Relaxed structures: Cs4CdNi3F12

One point defect at a time was put into Cs4CdNi3F12: Cs vacancy (site 1 of 2); Cs vacancy (site 2 of 2). The perfect cell has 40 atoms. Its lattice was held, and the atoms relaxed.

Cs4CdNi3F12 (R-3m), spin-polarized, relaxed in r2SCAN:
{"group": "R-3m", "cell": {"a": 6.202, "c": 29.953}, "sites": [["Cd", "3a", 0, 0, 0], ["Cs", "6c", 0, 0, 0.1299], ["Cs", "6c", 0, 0, 0.2859], ["F", "18h", 0.0155, 0.5078, 0.2917], ["F", "18h", 0.051, 0.5255, 0.1228], ["Ni", "3b", 0, 0, 0.5], ["Ni", "6c", 0, 0, 0.4103]]}

Cs4CdNi3F12 (R-3m), spin-polarized, relaxed in PBEsol:
{"group": "R-3m", "cell": {"a": 6.157, "c": 29.909}, "sites": [["Cd", "3a", 0, 0, 0], ["Cs", "6c", 0, 0, 0.1294], ["Cs", "6c", 0, 0, 0.2864], ["F", "18h", 0.0154, 0.5077, 0.2915], ["F", "18h", 0.0494, 0.5247, 0.1229], ["Ni", "3b", 0, 0, 0.5], ["Ni", "6c", 0, 0, 0.4108]]}

A neutral Cs vacancy (site 1 of 2) in Cs4CdNi3F12 (R-3m), 40-atom cell, spin-polarized, relaxed in PBEsol:
39
Lattice="6.1568 0 0 -3.0784 -5.3319 0 3.0784 1.7773 -19.9396" pbc="T T T"
F 6.157 -1.695 -18.679
F 4.689 0.847 -18.679
F 7.624 0.847 -18.679
Cs 3.078 -1.777 -18.563
Ni 6.157 0 -17.62
F 3.078 -3.827 -16.249
F 1.303 -0.753 -16.249
F 4.853 -0.753 -16.249
Cs 0 -3.555 -16.074
Ni 6.157 0 -14.938
Cs 3.078 -1.777 -13.74
F 6.157 -1.504 -13.636
F 4.854 0.752 -13.636
F 7.46 0.752 -13.636
Ni 6.157 0 -12.25
Cs 0 -3.555 -11.318
F 3.078 -3.633 -11.213
F 1.471 -0.849 -11.213
F 4.686 -0.849 -11.213
Cd 3.078 -1.777 -9.839
F 1.402 -2.745 -8.752
F 4.755 -2.745 -8.752
F 3.078 0.159 -8.752
Cs 6.157 0 -8.418
Ni 0 -3.555 -7.602
F -1.29 -4.3 -6.29
F 1.29 -4.3 -6.29
F 0 -2.065 -6.29
Ni 0 -3.555 -5.012
Cs 6.157 0 -4.136
F 1.288 -2.811 -3.683
F 4.869 -2.811 -3.683
F 3.078 0.29 -3.683
Ni 0 -3.555 -2.365
Cs 3.079 -1.777 -1.529
F -1.445 -4.389 -1.255
F 1.446 -4.389 -1.256
F 0 -1.885 -1.256
Cd 6.157 0 -0.045

A neutral Cs vacancy (site 2 of 2) in Cs4CdNi3F12 (R-3m), 40-atom cell, spin-polarized, relaxed in r2SCAN:
39
Lattice="6.2018 0 0 -3.1009 -5.3709 0 3.1009 1.7903 -19.9689" pbc="T T T"
Cs 3.101 -1.79 -18.674
F 6.202 -1.733 -18.669
F 4.701 0.867 -18.669
F 7.703 0.867 -18.669
Ni 6.202 0 -17.726
F 3.101 -3.866 -16.312
F 1.303 -0.752 -16.312
F 4.899 -0.752 -16.313
Cs 0 -3.581 -16.178
Ni 6.202 0 -15.018
Cs 3.101 -1.79 -13.927
F 6.202 -1.505 -13.692
F 4.898 0.752 -13.692
F 7.505 0.752 -13.691
Ni 6.202 0 -12.312
Cs 0 -3.581 -11.417
F 3.101 -3.668 -11.24
F 1.475 -0.852 -11.24
F 4.726 -0.852 -11.24
Cd 3.101 -1.79 -9.969
F 1.469 -2.733 -8.72
F 4.733 -2.733 -8.72
F 3.101 0.094 -8.72
Cs 6.202 0 -8.526
Ni 0 -3.581 -7.644
F -1.303 -4.333 -6.275
F 1.303 -4.333 -6.275
F 0 -2.076 -6.275
Cs 3.101 -1.79 -5.94
Ni 0 -3.581 -4.955
F 1.292 -2.835 -3.682
F 4.91 -2.834 -3.683
Cs 6.202 0 -3.698
F 3.101 0.298 -3.683
Ni 0 -3.58 -2.297
F -1.439 -4.411 -1.284
F 1.44 -4.412 -1.283
F 0 -1.918 -1.283
Cd 6.202 0 -0.085

A neutral Cs vacancy (site 2 of 2) in Cs4CdNi3F12 (R-3m), 40-atom cell, spin-polarized, relaxed in PBEsol:
39
Lattice="6.1568 0 0 -3.0784 -5.3319 0 3.0784 1.7773 -19.9396" pbc="T T T"
Cs 3.079 -1.777 -18.693
F 6.157 -1.728 -18.613
F 4.661 0.864 -18.613
F 7.653 0.864 -18.613
Ni 6.157 0 -17.667
F 3.078 -3.824 -16.266
F 1.306 -0.754 -16.266
F 4.851 -0.754 -16.266
Cs 0 -3.555 -16.181
Ni 6.157 0 -14.987
Cs 3.078 -1.777 -13.904
F 6.157 -1.504 -13.664
F 4.854 0.752 -13.664
F 7.459 0.752 -13.664
Ni 6.157 0 -12.308
Cs 0 -3.555 -11.384
F 3.078 -3.642 -11.232
F 1.463 -0.845 -11.232
F 4.693 -0.845 -11.232
Cd 3.078 -1.777 -9.956
F 1.455 -2.714 -8.712
F 4.701 -2.714 -8.712
F 3.078 0.097 -8.712
Cs 6.157 0 -8.527
Ni 0 -3.555 -7.623
F -1.304 -4.307 -6.284
F 1.304 -4.307 -6.284
F 0 -2.049 -6.284
Cs 3.078 -1.777 -5.926
Ni 0 -3.555 -4.961
F 1.294 -2.807 -3.701
F 4.862 -2.807 -3.701
F 3.078 0.283 -3.701
Cs 6.157 0 -3.647
Ni 0 -3.555 -2.315
F -1.439 -4.385 -1.283
F 1.439 -4.385 -1.283
F 0 -1.893 -1.283
Cd 6.157 0 -0.079
